Relaxed structures: Cr2Al

In Cr2Al, one Cr atom in 18 was replaced by V, Ni or W. All runs used one cell of 27 atoms, in which the atoms and the lattice relaxed.

V substituting for Cr in Cr2Al (I4/mmm), 1 in 18, relaxed in r2SCAN:
{"group": "I4mm", "cell": {"a": 8.827, "c": 8.62}, "sites": [["Al", "2a", 0, 0, 0.6671], ["Al", "8c", 0.1682, 0.1682, 0.1674], ["Al", "8d", 0, 0.3329, 0.6667], ["Cr", "2a", 0, 0, 0.3502], ["Cr", "8c", 0.1663, 0.1663, 0.4818], ["Cr", "8c", 0.1684, 0.1684, 0.8518], ["Cr", "8d", 0, 0.3334, 0.3514], ["Cr", "8d", 0, 0.3338, 0.9812], ["V", "2a", 0, 0, 0.9816]]}

V substituting for Cr in Cr2Al (I4/mmm), 1 in 18, relaxed in PBEsol:
{"group": "I4mm", "cell": {"a": 8.804, "c": 8.562}, "sites": [["Al", "2a", 0, 0, 0.6668], ["Al", "8c", 0.1679, 0.1679, 0.1673], ["Al", "8d", 0, 0.3329, 0.6667], ["Cr", "2a", 0, 0, 0.3507], ["Cr", "8c", 0.1664, 0.1664, 0.4818], ["Cr", "8c", 0.1682, 0.1682, 0.8517], ["Cr", "8d", 0, 0.3335, 0.3514], ["Cr", "8d", 0, 0.334, 0.9815], ["V", "2a", 0, 0, 0.9811]]}

V substituting for Cr in Cr2Al (I4/mmm), 1 in 18, relaxed in HSE06:
{"group": "I4mm", "cell": {"a": 8.744, "c": 8.683}, "sites": [["Al", "2a", 0, 0, 0.6674], ["Al", "8c", 0.1682, 0.1682, 0.1674], ["Al", "8d", 0, 0.3328, 0.6668], ["Cr", "2a", 0, 0, 0.3507], ["Cr", "8c", 0.166, 0.166, 0.4808], ["Cr", "8c", 0.1686, 0.1686, 0.8532], ["Cr", "8d", 0, 0.333, 0.3529], ["Cr", "8d", 0, 0.3333, 0.9797], ["V", "2a", 0, 0, 0.9784]]}

Ni substituting for Cr in Cr2Al (I4/mmm), 1 in 18, relaxed in r2SCAN:
{"group": "I4mm", "cell": {"a": 8.732, "c": 8.697}, "sites": [["Al", "2a", 0, 0, 0.6676], ["Al", "8c", 0.1657, 0.1657, 0.167], ["Al", "8d", 0, 0.3336, 0.6655], ["Cr", "2a", 0, 0, 0.3561], ["Cr", "8c", 0.1685, 0.1685, 0.8493], ["Cr", "8c", 0.1686, 0.1686, 0.4803], ["Cr", "8d", 0, 0.3298, 0.9809], ["Cr", "8d", 0, 0.3337, 0.349], ["Ni", "2a", 0, 0, 0.0082]]}

Ni substituting for Cr in Cr2Al (I4/mmm), 1 in 18, relaxed in PBEsol:
{"group": "I4mm", "cell": {"a": 8.711, "c": 8.64}, "sites": [["Al", "2a", 0, 0, 0.6679], ["Al", "8c", 0.1655, 0.1655, 0.1671], ["Al", "8d", 0, 0.3337, 0.6654], ["Cr", "2a", 0, 0, 0.3569], ["Cr", "8c", 0.1686, 0.1686, 0.8489], ["Cr", "8c", 0.1687, 0.1687, 0.4807], ["Cr", "8d", 0, 0.3299, 0.981], ["Cr", "8d", 0, 0.3337, 0.3489], ["Ni", "2a", 0, 0, 0.0074]]}

Ni substituting for Cr in Cr2Al (I4/mmm), 1 in 18, relaxed in HSE06:
{"group": "I4mm", "cell": {"a": 8.66, "c": 8.74}, "sites": [["Al", "2a", 0, 0, 0.666], ["Al", "8c", 0.1663, 0.1663, 0.1663], ["Al", "8d", 0, 0.3331, 0.6678], ["Cr", "2a", 0, 0, 0.9758], ["Cr", "8c", 0.1684, 0.1684, 0.4824], ["Cr", "8c", 0.1686, 0.1686, 0.8554], ["Cr", "8d", 0, 0.3298, 0.3539], ["Cr", "8d", 0, 0.3342, 0.9837], ["Ni", "2a", 0, 0, 0.3201]]}

W substituting for Cr in Cr2Al (I4/mmm), 1 in 18, relaxed in r2SCAN:
{"group": "I4mm", "cell": {"a": 8.852, "c": 8.654}, "sites": [["Al", "2a", 0, 0, 0.6667], ["Al", "8c", 0.1712, 0.1712, 0.1685], ["Al", "8d", 0, 0.3329, 0.6663], ["Cr", "2a", 0, 0, 0.3492], ["Cr", "8c", 0.1658, 0.1658, 0.4809], ["Cr", "8c", 0.1697, 0.1697, 0.8497], ["Cr", "8d", 0, 0.3342, 0.3517], ["Cr", "8d", 0, 0.3352, 0.9811], ["W", "2a", 0, 0, 0.9913]]}

W substituting for Cr in Cr2Al (I4/mmm), 1 in 18, relaxed in PBEsol:
{"group": "I4mm", "cell": {"a": 8.83, "c": 8.594}, "sites": [["Al", "2a", 0, 0, 0.6666], ["Al", "8c", 0.171, 0.171, 0.1685], ["Al", "8d", 0, 0.3329, 0.6663], ["Cr", "2a", 0, 0, 0.3493], ["Cr", "8c", 0.1659, 0.1659, 0.4809], ["Cr", "8c", 0.1699, 0.1699, 0.8496], ["Cr", "8d", 0, 0.3342, 0.3516], ["Cr", "8d", 0, 0.3353, 0.9813], ["W", "2a", 0, 0, 0.9914]]}

W substituting for Cr in Cr2Al (I4/mmm), 1 in 18, relaxed in HISS:
{"group": "I4mm", "cell": {"a": 8.719, "c": 8.754}, "sites": [["Al", "2a", 0, 0, 0.6662], ["Al", "8c", 0.1714, 0.1714, 0.1647], ["Al", "8d", 0, 0.3329, 0.6666], ["Cr", "2a", 0, 0, 0.9824], ["Cr", "8c", 0.1651, 0.1651, 0.8544], ["Cr", "8c", 0.1699, 0.1699, 0.4833], ["Cr", "8d", 0, 0.334, 0.9786], ["Cr", "8d", 0, 0.3351, 0.3535], ["W", "2a", 0, 0, 0.347]]}

W substituting for Cr in Cr2Al (I4/mmm), 1 in 18, relaxed in HSE06:
{"group": "I4mm", "cell": {"a": 8.77, "c": 8.72}, "sites": [["Al", "2a", 0, 0, 0.6672], ["Al", "8c", 0.1714, 0.1714, 0.1689], ["Al", "8d", 0, 0.333, 0.6661], ["Cr", "2a", 0, 0, 0.3514], ["Cr", "8c", 0.1655, 0.1655, 0.48], ["Cr", "8c", 0.1701, 0.1701, 0.8507], ["Cr", "8d", 0, 0.3343, 0.353], ["Cr", "8d", 0, 0.335, 0.9793], ["W", "2a", 0, 0, 0.9892]]}
